Crystal record: Au2CuSnTe4 (I-42m)

The starting structure is a calculated one from the Alexandria database (agm004872563).

We optimised the atoms and lattice with plane-wave r2SCAN in our DFT code, keeping the symmetry. For comparison we relaxed it with the hybrid HSE06 (our DFT code), PBEsol (our DFT code) and the machine-learned potential PET-MAD-S 1.6.

Computing times, on virtual CPUs of a shared AMD EPYC server
Method | k-points | One run
r2SCAN (our DFT code) | 8×8×8 | 3.2 min on 1 CPU
PBEsol (our DFT code) | 8×8×8 | 94 s on 1 CPU
OFR2 (VASP) | 8×8×8 | not given
r2SCAN+SOC (our DFT code) | 8×8×8 | 2.4 min on 4 CPUs
HSE12 (our DFT code) | 7×7×7 | 54 s on 16 CPUs
HSE06 (our DFT code) | 7×7×7 | 55 s on 16 CPUs
PET-MAD-S 1.6 | n/a | under 1 s on 1 CPU
One run is the wall time to compute the 8-atom cell from scratch, at fixed geometry with those k-points, plus any analysis of its bands, orbitals and charges, which differs between methods.

HSE06 tends to make a metal's bands too wide and its moments too large, so a GGA is often nearer to measurement. The density of states is a broadened average over interpolated bands, and can be 20% or more from the value at the Fermi level itself.

Tetragonal, I-42m (No. 121), with a = 6.176 Å, c = 12.713 Å
Cu 2a (0, 0, 0)
Sn 2b (0, 0, 1/2)
Te 8i (0.269, 0.269, 0.3756)
Au 4d (0, 1/2, 1/4)

At 0 K, PBEsol finds no imaginary vibration at the zone centre.

Property | r2SCAN | HSE06 | PBEsol | PET-MAD-S 1.6
Formation energy (eV/atom) | −0.115 | −0.151 | −0.056 | −0.113
Volume per atom (Å³) | 30.30 | 30.35 | 29.60 | 30.36
Bulk modulus (GPa) | 55 | 53 | 58 | 54
Density of states at E_F (states/eV per atom) | 0.42 | 0.41 | 0.42 | n/a
Shear modulus (GPa) | 15 | 16 | 15 | 14
Debye temperature from elasticity (K) | 154 | 155 | 150 | 145
Highest phonon at Γ (cm⁻¹) | n/a | 176 | 184 | 172

It has no band gap in r2SCAN. It has none in HSE12 or HSE06 either.